Relaxed structures: RuNiSi2

The amount of Fe in RuNiSi2 was varied, by putting it in place of one Ru atom in cells of 32 and 16 atoms. In each cell the atoms and the lattice relaxed.

Fe substituting for Ru in RuNiSi2 (P21), 12.5% Fe, relaxed in PBEsol (VASP):
32
Lattice="4.5484 4.5821 4.5441 -4.5437 4.5829 -4.5497 -4.5417 -4.5876 4.543" pbc="T T T"
Ru -1.726 2.959 -1.586
Si -4.088 3.867 -1.494
Si -6.394 0.714 -0.698
Ni -4.095 1.609 -0.652
Si -1.826 5.358 -0.712
Ni -0.457 3.917 0.649
Ni -0.453 8.478 0.628
Si -2.689 3.007 0.683
Ni -5.012 3.898 0.68
Si -5.012 1.609 1.55
Si -0.455 1.571 1.497
Si -0.441 6.147 1.52
Ru -7.355 0.678 1.589
Ru -2.824 0.666 1.576
Ru -2.817 5.246 1.572
Ru -1.721 -1.623 2.966
Si -4.087 -0.729 3.035
Ru -1.719 2.956 2.961
Fe 2.815 2.963 2.965
Si -4.152 3.842 2.992
Si 0.493 3.834 3.041
Si -1.848 0.718 3.849
Si 2.701 5.263 3.831
Ni -4.088 -2.978 3.885
Ni -4.104 1.644 3.88
Ni 0.475 1.623 3.879
Si -2.688 3.015 5.233
Si 1.886 3.013 5.189
Ni -0.446 3.918 5.196
Si -2.673 -1.591 5.271
Si -0.442 1.585 6.04
Ru -2.803 0.644 6.13

Fe substituting for Ru in RuNiSi2 (P21), 25% Fe, relaxed in PBEsol (VASP):
16
Lattice="-4.5325 0.0012 -4.5305 4.5226 0.0149 -4.5207 -4.5344 -4.5677 0.0032" pbc="T T T"
Ni -0.467 -0.663 -8.381
Ru -2.821 -3.879 -7.467
Fe -1.735 -1.603 -6.095
Si 0.387 -0.726 -6.056
Si -6.379 -3.877 -5.23
Si -1.842 -3.792 -5.229
Ni -4.085 -2.951 -5.168
Ni 0.426 -2.917 -5.18
Si -2.661 -1.56 -3.884
Ni -0.466 -0.662 -3.89
Si 1.863 -1.563 -3.802
Si -5.003 -2.964 -2.973
Si -0.461 -2.984 -3.018
Ru -2.815 -3.904 -2.935
Ru -1.725 -1.608 -1.571
Si 0.484 -0.747 -1.495
